Relaxed structures: HfPtS3Se

In HfPtS3Se, every Pt atom was replaced by Ti or Sn. Each began in the structure of HfPtS3Se, and the atoms and the lattice relaxed within its symmetry.

HfPtS3Se (Cm), relaxed in r2SCAN+D3(BJ) (our DFT code):
{"group": "Cm", "cell": {"a": 6.273, "b": 3.621, "c": 11.309, "beta": 90.05}, "sites": [["Hf", "2a", 0, 0, 0.5041], ["Pt", "2a", 0.5, 0.5, 0.9926], ["S", "2a", 0.1664, 0.5, 0.8857], ["S", "2a", 0.1665, 0.5, 0.3761], ["S", "2a", 0.3336, 0, 0.6308], ["Se", "2a", 0.3335, 0, 0.1107]]}

HfPtS3Se (started in Cm), relaxed in rVV10 (our DFT code) (doubtful: it relaxed to a cell whose proportions differ from the given one's by over 8%):
{"group": "P3m1", "cell": {"a": 3.68, "c": 11.253}, "sites": [["Hf", "1a", 0, 0, 0.5042], ["Pt", "1a", 0, 0, 0.9924], ["S", "1b", "1/3", "2/3", 0.3744], ["S", "1b", "1/3", "2/3", 0.8826], ["S", "1c", "2/3", "1/3", 0.6324], ["Se", "1c", "2/3", "1/3", 0.1141]]}

HfPtS3Se (started in Cm), relaxed in rev-vdW-DF2 (VASP):
{"group": "P3m1", "cell": {"a": 3.629, "c": 11.181}, "sites": [["Hf", "1a", 0, 0, 0.5042], ["Pt", "1a", 0, 0, 0.9921], ["S", "1b", "1/3", "2/3", 0.3739], ["S", "1b", "1/3", "2/3", 0.8831], ["S", "1c", "2/3", "1/3", 0.6331], ["Se", "1c", "2/3", "1/3", 0.1134]]}

HfPtS3Se (Cm), relaxed in HSE06+D3(BJ) (our DFT code):
{"group": "Cm", "cell": {"a": 6.217, "b": 3.589, "c": 10.823, "beta": 90.03}, "sites": [["Hf", "2a", 0.5, 0.5, 0.5037], ["Pt", "2a", 0.5, 0.5, 0.9929], ["S", "2a", 0.1668, 0.5, 0.6367], ["S", "2a", 0.3332, 0, 0.8826], ["S", "2a", 0.3332, 0, 0.3691], ["Se", "2a", 0.1668, 0.5, 0.1149]]}

HfTiS3Se (Cm), relaxed in r2SCAN+D3(BJ) (our DFT code):
{"group": "Cm", "cell": {"a": 6.162, "b": 3.558, "c": 11.77, "beta": 90.0}, "sites": [["Hf", "2a", 0, 0, 0.4964], ["S", "2a", 0.1666, 0.5, 0.3717], ["S", "2a", 0.3333, 0, 0.6211], ["S", "2a", 0.3335, 0, 0.1208], ["Se", "2a", 0.1669, 0.5, 0.8789], ["Ti", "2a", 0.4997, 0.5, 0.0111]]}

HfTiS3Se (started in Cm), relaxed in rVV10 (our DFT code) (doubtful: it relaxed to a cell whose proportions differ from the given one's by over 8%):
{"group": "P3m1", "cell": {"a": 3.596, "c": 11.789}, "sites": [["Hf", "1b", "1/3", "2/3", 0.5038], ["S", "1a", 0, 0, 0.63], ["S", "1c", "2/3", "1/3", 0.3776], ["S", "1c", "2/3", "1/3", 0.8777], ["Se", "1a", 0, 0, 0.1234], ["Ti", "1b", "1/3", "2/3", 0.9876]]}

HfTiS3Se (started in Cm), relaxed in rev-vdW-DF2 (VASP):
{"group": "P3m1", "cell": {"a": 3.539, "c": 11.705}, "sites": [["Hf", "1b", "1/3", "2/3", 0.5036], ["S", "1a", 0, 0, 0.6308], ["S", "1c", "2/3", "1/3", 0.3765], ["S", "1c", "2/3", "1/3", 0.8766], ["Se", "1a", 0, 0, 0.1243], ["Ti", "1b", "1/3", "2/3", 0.9882]]}

HfTiS3Se (started in Cm), relaxed in HSE06+D3(BJ) (our DFT code):
{"group": "P3m1", "cell": {"a": 3.516, "c": 11.351}, "sites": [["Hf", "1b", "1/3", "2/3", 0.5031], ["S", "1a", 0, 0, 0.6334], ["S", "1c", "2/3", "1/3", 0.3727], ["S", "1c", "2/3", "1/3", 0.8755], ["Se", "1a", 0, 0, 0.1255], ["Ti", "1b", "1/3", "2/3", 0.9897]]}

HfSnS3Se (Cm), relaxed in r2SCAN+D3(BJ) (our DFT code):
{"group": "Cm", "cell": {"a": 6.38, "b": 3.683, "c": 12.008, "beta": 90.01}, "sites": [["Hf", "2a", 0.4999, 0.5, 0.4967], ["S", "2a", 0.1666, 0.5, 0.6146], ["S", "2a", 0.1668, 0.5, 0.129], ["S", "2a", 0.3332, 0, 0.3794], ["Se", "2a", 0.3334, 0, 0.8731], ["Sn", "2a", 0.0001, 0, 0.0072]]}

HfSnS3Se (started in Cm), relaxed in rVV10 (our DFT code) (doubtful: it relaxed to a cell whose proportions differ from the given one's by over 8%):
{"group": "P3m1", "cell": {"a": 3.743, "c": 11.928}, "sites": [["Hf", "1b", "1/3", "2/3", 0.5037], ["S", "1a", 0, 0, 0.6225], ["S", "1c", "2/3", "1/3", 0.3841], ["S", "1c", "2/3", "1/3", 0.8665], ["Se", "1a", 0, 0, 0.131], ["Sn", "1b", "1/3", "2/3", 0.9921]]}

HfSnS3Se (Cm), relaxed in rev-vdW-DF2 (VASP):
{"group": "Cm", "cell": {"a": 6.388, "b": 3.688, "c": 11.915, "beta": 90.01}, "sites": [["Hf", "2a", 0.4998, 0.5, 0.5034], ["S", "2a", 0.1665, 0.5, 0.6223], ["S", "2a", 0.3331, 0, 0.384], ["S", "2a", 0.3335, 0, 0.8672], ["Se", "2a", 0.1669, 0.5, 0.1306], ["Sn", "2a", 0.0002, 0, 0.9924]]}

HfSnS3Se (Cm), relaxed in HSE06+D3(BJ) (our DFT code):
{"group": "Cm", "cell": {"a": 6.318, "b": 3.648, "c": 11.58, "beta": 90.01}, "sites": [["Hf", "2a", 0, 0, 0.5031], ["S", "2a", 0.1666, 0.5, 0.8676], ["S", "2a", 0.1667, 0.5, 0.3801], ["S", "2a", 0.3334, 0, 0.6255], ["Se", "2a", 0.3333, 0, 0.131], ["Sn", "2a", 0.5, 0.5, 0.9927]]}

HfSnS3Se (Cm), held on the lattice of HfPtS3Se, relaxed in r2SCAN+D3(BJ) (our DFT code):
{"group": "Cm", "cell": {"a": 6.274, "b": 3.621, "c": 11.309, "beta": 90.01}, "sites": [["Hf", "2a", 0.5, 0.5, 0.5034], ["S", "2a", 0.1667, 0.5, 0.863], ["S", "2a", 0.1667, 0.5, 0.3772], ["S", "2a", 0.3333, 0, 0.629], ["Se", "2a", 0.3333, 0, 0.135], ["Sn", "2a", 0, 0, 0.9924]]}

HfSnS3Se (Cm), held on the lattice of HfPtS3Se, relaxed in rVV10 (our DFT code) (doubtful: it relaxed to a cell whose proportions differ from the given one's by over 8%):
{"group": "Cm", "cell": {"a": 6.376, "b": 3.679, "c": 11.241, "beta": 90.01}, "sites": [["Hf", "2a", 0, 0, 0.5038], ["S", "2a", 0.1667, 0.5, 0.859], ["S", "2a", 0.1667, 0.5, 0.3762], ["S", "2a", 0.3333, 0, 0.6306], ["Se", "2a", 0.3333, 0, 0.1386], ["Sn", "2a", 0, 0, 0.9918]]}

HfSnS3Se (started in Cm), held on the lattice of HfPtS3Se, relaxed in rev-vdW-DF2 (VASP):
{"group": "P3m1", "cell": {"a": 3.629, "c": 11.182}, "sites": [["Hf", "1b", "1/3", "2/3", 0.5035], ["S", "1a", 0, 0, 0.631], ["S", "1c", "2/3", "1/3", 0.3753], ["S", "1c", "2/3", "1/3", 0.859], ["Se", "1a", 0, 0, 0.139], ["Sn", "1b", "1/3", "2/3", 0.9921]]}

HfSnS3Se (started in Cm), held on the lattice of HfPtS3Se, relaxed in HSE06+D3(BJ) (our DFT code):
{"group": "P3m1", "cell": {"a": 3.588, "c": 10.827}, "sites": [["Hf", "1b", "1/3", "2/3", 0.5036], ["S", "1a", 0, 0, 0.6347], ["S", "1c", "2/3", "1/3", 0.3719], ["S", "1c", "2/3", "1/3", 0.8588], ["Se", "1a", 0, 0, 0.1391], ["Sn", "1b", "1/3", "2/3", 0.9919]]}
